Relaxed structures: Co3NiSiGe

Biaxial strain was applied to Co3NiSiGe in the (010) plane. Positive strain is tensile. Indices refer to the conventional cell of the ordered crystal (Pm). The atoms and the rest of the lattice relaxed, so that the only stress is the imposed one.

Co3NiSiGe (Pm), +1.5% biaxial strain in the (010) plane, spin-polarized, relaxed in PBE:
{"group": "Pm", "cell": {"a": 5.073, "b": 3.704, "c": 7.289, "beta": 90.68}, "sites": [["Co", "1a", 0.0414, 0, 0.2087], ["Co", "1a", 0.1625, 0, 0.5713], ["Co", "1b", 0.3342, 0.5, 0.0609], ["Co", "1b", 0.4525, 0.5, 0.7212], ["Co", "1b", 0.8252, 0.5, 0.4304], ["Co", "1b", 0.9618, 0.5, 0.7937], ["Ge", "1a", 0.7017, 0, 0.61], ["Ge", "1b", 0.289, 0.5, 0.3906], ["Ni", "1a", 0.5495, 0, 0.2745], ["Ni", "1a", 0.6727, 0, 0.9385], ["Si", "1a", 0.2128, 0, 0.8915], ["Si", "1b", 0.7966, 0.5, 0.1089]]}

Co3NiSiGe (Pm), +3% biaxial strain in the (010) plane, spin-polarized, relaxed in PBE:
{"group": "Pm", "cell": {"a": 5.148, "b": 3.653, "c": 7.397, "beta": 90.68}, "sites": [["Co", "1a", 0.0424, 0, 0.2072], ["Co", "1a", 0.1594, 0, 0.572], ["Co", "1b", 0.3357, 0.5, 0.0607], ["Co", "1b", 0.4498, 0.5, 0.7206], ["Co", "1b", 0.8282, 0.5, 0.4301], ["Co", "1b", 0.9615, 0.5, 0.7958], ["Ge", "1a", 0.7039, 0, 0.6116], ["Ge", "1b", 0.2876, 0.5, 0.3891], ["Ni", "1a", 0.5524, 0, 0.2742], ["Ni", "1a", 0.6707, 0, 0.9383], ["Si", "1a", 0.2161, 0, 0.8895], ["Si", "1b", 0.7924, 0.5, 0.111]]}

Co3NiSiGe (Pm), +4.5% biaxial strain in the (010) plane, spin-polarized, relaxed in PBE:
{"group": "Pm", "cell": {"a": 5.223, "b": 3.602, "c": 7.505, "beta": 90.68}, "sites": [["Co", "1a", 0.0428, 0, 0.2059], ["Co", "1a", 0.1564, 0, 0.5731], ["Co", "1b", 0.3371, 0.5, 0.0606], ["Co", "1b", 0.4474, 0.5, 0.7201], ["Co", "1b", 0.8311, 0.5, 0.4295], ["Co", "1b", 0.9617, 0.5, 0.7978], ["Ge", "1a", 0.7065, 0, 0.6132], ["Ge", "1b", 0.2859, 0.5, 0.3877], ["Ni", "1a", 0.5549, 0, 0.2737], ["Ni", "1a", 0.6688, 0, 0.9379], ["Si", "1a", 0.2195, 0, 0.8878], ["Si", "1b", 0.7882, 0.5, 0.1128]]}

Co3NiSiGe (Pm), +4.5% biaxial strain in the (010) plane, other dimensions held, spin-polarized, relaxed in PBE:
{"group": "Pm", "cell": {"a": 5.223, "b": 3.754, "c": 7.505, "beta": 90.68}, "sites": [["Co", "1a", 0.0376, 0, 0.2035], ["Co", "1a", 0.1627, 0, 0.5711], ["Co", "1b", 0.3351, 0.5, 0.0591], ["Co", "1b", 0.454, 0.5, 0.7193], ["Co", "1b", 0.8257, 0.5, 0.4308], ["Co", "1b", 0.9662, 0.5, 0.7984], ["Ge", "1a", 0.7095, 0, 0.6129], ["Ge", "1b", 0.2816, 0.5, 0.3873], ["Ni", "1a", 0.548, 0, 0.2767], ["Ni", "1a", 0.6718, 0, 0.9402], ["Si", "1a", 0.2217, 0, 0.8882], ["Si", "1b", 0.7863, 0.5, 0.1126]]}
